Relaxed structures: C2H8NO2P

In C2H8NO2P, every C atom was replaced by Si, Ge, Sn or Pb. Each began in the structure of C2H8NO2P, and the atoms and the lattice relaxed within its symmetry.

C2H8NO2P (P21/c), relaxed in HSE06+D3 (VASP):
{"group": "P2_1/c", "cell": {"a": 5.845, "b": 6.144, "c": 13.069, "beta": 99.32}, "sites": [["C", "4e", 0.219, 0.7178, 0.0061], ["C", "4e", 0.3633, 0.23, 0.8573], ["H", "4e", 0.0406, 0.7293, 0.4803], ["H", "4e", 0.0487, 0.1716, 0.765], ["H", "4e", 0.2214, 0.5431, 0.0211], ["H", "4e", 0.2456, 0.5182, 0.2491], ["H", "4e", 0.2653, 0.2351, 0.6973], ["H", "4e", 0.2872, 0.1779, 0.9242], ["H", "4e", 0.3224, 0.7468, 0.4456], ["H", "4e", 0.3596, 0.0924, 0.3544], ["N", "4e", 0.224, 0.148, 0.761], ["O", "4e", 0.2259, 0.716, 0.7128], ["O", "4e", 0.327, 0.1031, 0.1037], ["P", "4e", 0.3361, 0.6386, 0.6219]]}

C2H8NO2P (P21/c), relaxed in rVV10 (our DFT code):
{"group": "P2_1/c", "cell": {"a": 5.907, "b": 6.163, "c": 13.1, "beta": 99.49}, "sites": [["C", "4e", 0.2164, 0.7155, 0.0048], ["C", "4e", 0.3619, 0.2299, 0.858], ["H", "4e", 0.0379, 0.7324, 0.4791], ["H", "4e", 0.0477, 0.1674, 0.7643], ["H", "4e", 0.2204, 0.5406, 0.0211], ["H", "4e", 0.2465, 0.5227, 0.2496], ["H", "4e", 0.2648, 0.2309, 0.6962], ["H", "4e", 0.2847, 0.1791, 0.925], ["H", "4e", 0.3184, 0.7494, 0.9436], ["H", "4e", 0.3586, 0.0919, 0.3536], ["N", "4e", 0.2232, 0.1448, 0.7606], ["O", "4e", 0.2287, 0.7075, 0.7144], ["O", "4e", 0.3287, 0.1093, 0.0993], ["P", "4e", 0.337, 0.635, 0.6204]]}

C2H8NO2P (P21/c), relaxed in r2SCAN+D3(BJ) (our DFT code):
{"group": "P2_1/c", "cell": {"a": 5.85, "b": 6.12, "c": 13.051, "beta": 99.57}, "sites": [["C", "4e", 0.2174, 0.7187, 0.0058], ["C", "4e", 0.3617, 0.23, 0.8572], ["H", "4e", 0.0384, 0.7294, 0.4802], ["H", "4e", 0.0482, 0.1678, 0.7631], ["H", "4e", 0.2212, 0.5434, 0.0212], ["H", "4e", 0.2472, 0.5219, 0.2491], ["H", "4e", 0.2664, 0.2316, 0.6961], ["H", "4e", 0.2836, 0.1789, 0.9236], ["H", "4e", 0.3194, 0.7462, 0.4449], ["H", "4e", 0.3582, 0.0918, 0.3531], ["N", "4e", 0.2237, 0.1452, 0.7599], ["O", "4e", 0.2286, 0.7082, 0.7137], ["O", "4e", 0.3321, 0.1084, 0.1016], ["P", "4e", 0.3378, 0.6348, 0.6214]]}

C2H8NO2P (P21/c), relaxed in r2SCAN+D3(BJ)-ATM (our DFT code):
{"group": "P2_1/c", "cell": {"a": 5.854, "b": 6.155, "c": 13.076, "beta": 99.49}, "sites": [["C", "4e", 0.2176, 0.7196, 0.0054], ["C", "4e", 0.3625, 0.2308, 0.8576], ["H", "4e", 0.0391, 0.728, 0.4797], ["H", "4e", 0.0493, 0.1701, 0.7637], ["H", "4e", 0.2206, 0.5451, 0.02], ["H", "4e", 0.2478, 0.5186, 0.2492], ["H", "4e", 0.2672, 0.234, 0.6968], ["H", "4e", 0.2844, 0.179, 0.9238], ["H", "4e", 0.3203, 0.7446, 0.4449], ["H", "4e", 0.3586, 0.092, 0.3539], ["N", "4e", 0.2246, 0.1473, 0.7603], ["O", "4e", 0.2274, 0.712, 0.713], ["O", "4e", 0.3309, 0.1054, 0.1025], ["P", "4e", 0.3369, 0.6367, 0.6214]]}

Si2H8NO2P (P21/c), relaxed in rVV10 (our DFT code):
{"group": "P2_1/c", "cell": {"a": 6.3, "b": 6.883, "c": 14.883, "beta": 94.47}, "sites": [["H", "4e", 0.0089, 0.1574, 0.7421], ["H", "4e", 0.0343, 0.7359, 0.4632], ["H", "4e", 0.1837, 0.0983, 0.9149], ["H", "4e", 0.2004, 0.51, 0.2206], ["H", "4e", 0.223, 0.2331, 0.6875], ["H", "4e", 0.2421, 0.0118, 0.5271], ["H", "4e", 0.2656, 0.0832, 0.353], ["H", "4e", 0.4157, 0.7358, 0.941], ["N", "4e", 0.173, 0.1364, 0.7371], ["O", "4e", 0.232, 0.7416, 0.7144], ["O", "4e", 0.2977, 0.0799, 0.125], ["P", "4e", 0.3371, 0.6383, 0.6365], ["Si", "4e", 0.2463, 0.6991, 0.0035], ["Si", "4e", 0.302, 0.2033, 0.8472]]}

Si2H8NO2P (P21/c), relaxed in r2SCAN+D3(BJ) (our DFT code) (doubtful: it relaxed to a cell whose proportions differ from the given one's by over 8%):
{"group": "P2_1/c", "cell": {"a": 6.235, "b": 6.893, "c": 14.893, "beta": 95.29}, "sites": [["H", "4e", 0.0057, 0.1604, 0.7403], ["H", "4e", 0.0357, 0.7329, 0.4636], ["H", "4e", 0.1893, 0.101, 0.9122], ["H", "4e", 0.1966, 0.5059, 0.219], ["H", "4e", 0.2185, 0.2358, 0.6868], ["H", "4e", 0.2448, 0.0082, 0.5266], ["H", "4e", 0.2658, 0.0825, 0.3507], ["H", "4e", 0.4196, 0.7425, 0.9454], ["N", "4e", 0.1696, 0.139, 0.7353], ["O", "4e", 0.2298, 0.7496, 0.7141], ["O", "4e", 0.2956, 0.0726, 0.131], ["P", "4e", 0.336, 0.6427, 0.6398], ["Si", "4e", 0.2483, 0.7025, 0.0057], ["Si", "4e", 0.3023, 0.2057, 0.8439]]}

Si2H8NO2P (P21/c), relaxed in r2SCAN+D3(BJ)-ATM (our DFT code):
{"group": "P2_1/c", "cell": {"a": 6.226, "b": 6.862, "c": 15.332, "beta": 95.68}, "sites": [["H", "4e", 0.0052, 0.1695, 0.7409], ["H", "4e", 0.0366, 0.7235, 0.4667], ["H", "4e", 0.1884, 0.1106, 0.9082], ["H", "4e", 0.1968, 0.0038, 0.7198], ["H", "4e", 0.2182, 0.2467, 0.6892], ["H", "4e", 0.243, 0.007, 0.5227], ["H", "4e", 0.2654, 0.0711, 0.3488], ["H", "4e", 0.4214, 0.7471, 0.4507], ["N", "4e", 0.1692, 0.149, 0.7363], ["O", "4e", 0.2268, 0.7409, 0.211], ["O", "4e", 0.3011, 0.0676, 0.1344], ["P", "4e", 0.3367, 0.6497, 0.6407], ["Si", "4e", 0.2485, 0.7066, 0.0074], ["Si", "4e", 0.3015, 0.2162, 0.8422]]}

Ge2H8NO2P (P21/c), relaxed in rVV10 (our DFT code) (doubtful: it relaxed to a cell whose proportions differ from the given one's by over 8%):
{"group": "P2_1/c", "cell": {"a": 6.447, "b": 6.958, "c": 14.884, "beta": 93.73}, "sites": [["Ge", "4e", 0.245, 0.6982, 0.0009], ["Ge", "4e", 0.3044, 0.1984, 0.8505], ["H", "4e", 0.009, 0.1442, 0.7399], ["H", "4e", 0.032, 0.7391, 0.4577], ["H", "4e", 0.1697, 0.0968, 0.9182], ["H", "4e", 0.1969, 0.5205, 0.2187], ["H", "4e", 0.2177, 0.2176, 0.6842], ["H", "4e", 0.2401, 0.0162, 0.5284], ["H", "4e", 0.2614, 0.0825, 0.3499], ["H", "4e", 0.419, 0.7317, 0.9363], ["N", "4e", 0.1679, 0.1236, 0.7334], ["O", "4e", 0.2336, 0.7268, 0.715], ["O", "4e", 0.2963, 0.0868, 0.1215], ["P", "4e", 0.3312, 0.6279, 0.6353]]}

Ge2H8NO2P (P21/c), relaxed in r2SCAN+D3(BJ) (our DFT code):
{"group": "P2_1/c", "cell": {"a": 6.354, "b": 6.959, "c": 14.958, "beta": 94.64}, "sites": [["Ge", "4e", 0.2467, 0.7018, 0.0049], ["Ge", "4e", 0.304, 0.2009, 0.8469], ["H", "4e", 0.0062, 0.1496, 0.7382], ["H", "4e", 0.0334, 0.7355, 0.4612], ["H", "4e", 0.1764, 0.0967, 0.9138], ["H", "4e", 0.1942, 0.5141, 0.2175], ["H", "4e", 0.215, 0.2229, 0.6843], ["H", "4e", 0.2431, 0.0117, 0.5283], ["H", "4e", 0.2604, 0.0835, 0.3487], ["H", "4e", 0.4201, 0.7393, 0.9426], ["N", "4e", 0.1656, 0.1287, 0.7323], ["O", "4e", 0.2331, 0.7366, 0.7151], ["O", "4e", 0.2949, 0.078, 0.1278], ["P", "4e", 0.3319, 0.6341, 0.6391]]}

Ge2H8NO2P (P21/c), relaxed in r2SCAN+D3(BJ)-ATM (our DFT code):
{"group": "P2_1/c", "cell": {"a": 6.367, "b": 6.956, "c": 15.172, "beta": 94.8}, "sites": [["Ge", "4e", 0.2466, 0.7043, 0.0057], ["Ge", "4e", 0.3054, 0.206, 0.8458], ["H", "4e", 0.0068, 0.154, 0.7392], ["H", "4e", 0.0343, 0.7304, 0.4628], ["H", "4e", 0.1787, 0.1023, 0.912], ["H", "4e", 0.1941, 0.5095, 0.2181], ["H", "4e", 0.2143, 0.2276, 0.6856], ["H", "4e", 0.2417, 0.0104, 0.5265], ["H", "4e", 0.2622, 0.0781, 0.3475], ["H", "4e", 0.4203, 0.7443, 0.945], ["N", "4e", 0.1658, 0.1333, 0.733], ["O", "4e", 0.2306, 0.7411, 0.7135], ["O", "4e", 0.2973, 0.0757, 0.1298], ["P", "4e", 0.3315, 0.6372, 0.6397]]}
